Relaxed structures: CaF2

In CaF2, one Ca atom in 8 was replaced by Co, Gd or Er. All runs used one cell of 24 atoms, in which the atoms and the lattice relaxed.

CaF2 (Fm-3m), relaxed in PBEsol (our DFT code):
{"group": "Fm-3m", "cell": {"a": 5.421}, "sites": [["Ca", "4a", 0, 0, 0], ["F", "8c", 0.25, 0.25, 0.25]]}

CaF2 (Fm-3m), relaxed in PBEsol0 (our DFT code):
{"group": "Fm-3m", "cell": {"a": 5.398}, "sites": [["Ca", "4a", 0, 0, 0], ["F", "8c", 0.25, 0.25, 0.25]]}

Co substituting for Ca in CaF2 (Fm-3m), 1 in 8, spin-polarized, relaxed in PBEsol (our DFT code):
{"group": "Fm-3m", "cell": {"a": 10.725}, "sites": [["Ca", "4b", 0, 0, 0.5], ["Ca", "24d", 0, 0.25, 0.25], ["Co", "4a", 0, 0, 0], ["F", "32f", 0.1201, 0.1201, 0.1201], ["F", "32f", 0.1259, 0.1259, 0.3741]]}

Co substituting for Ca in CaF2 (Fm-3m), 1 in 8, spin-polarized, relaxed in PBEsol0 (our DFT code):
{"group": "Fm-3m", "cell": {"a": 10.679}, "sites": [["Ca", "4b", 0, 0, 0.5], ["Ca", "24d", 0, 0.25, 0.25], ["Co", "4a", 0, 0, 0], ["F", "32f", 0.12, 0.12, 0.12], ["F", "32f", 0.1259, 0.1259, 0.3741]]}

Co substituting for Ca in CaF2 (Fm-3m), 1 in 8, spin-polarized, relaxed in HSE06 (our DFT code):
{"group": "Fm-3m", "cell": {"a": 10.82}, "sites": [["Ca", "4b", 0, 0, 0.5], ["Ca", "24d", 0, 0.25, 0.25], ["Co", "4a", 0, 0, 0], ["F", "32f", 0.1203, 0.1203, 0.1203], ["F", "32f", 0.1259, 0.1259, 0.3741]]}

Co substituting for Ca in CaF2 (Fm-3m), 1 in 8, spin-polarized, relaxed in LDA (CP2K):
{"group": "Fm-3m", "cell": {"a": 10.611}, "sites": [["Ca", "4b", 0, 0, 0.5], ["Ca", "24d", 0, 0.25, 0.25], ["Co", "4a", 0, 0, 0], ["F", "32f", 0.1195, 0.1195, 0.1195], ["F", "32f", 0.126, 0.126, 0.374]]}

Gd substituting for Ca in CaF2 (Fm-3m), 1 in 8, spin-polarized, relaxed in PBEsol (our DFT code):
{"group": "Fm-3m", "cell": {"a": 10.941}, "sites": [["Ca", "4b", 0, 0, 0.5], ["Ca", "24d", 0, 0.25, 0.25], ["F", "32f", 0.1255, 0.1255, 0.1255], ["F", "32f", 0.1257, 0.1257, 0.3743], ["Gd", "4a", 0, 0, 0]]}

Er substituting for Ca in CaF2 (Fm-3m), 1 in 8, spin-polarized, relaxed in PBEsol (our DFT code):
{"group": "Fm-3m", "cell": {"a": 10.879}, "sites": [["Ca", "4b", 0, 0, 0.5], ["Ca", "24d", 0, 0.25, 0.25], ["Er", "4a", 0, 0, 0], ["F", "32f", 0.125, 0.125, 0.375], ["F", "32f", 0.1261, 0.1261, 0.1261]]}
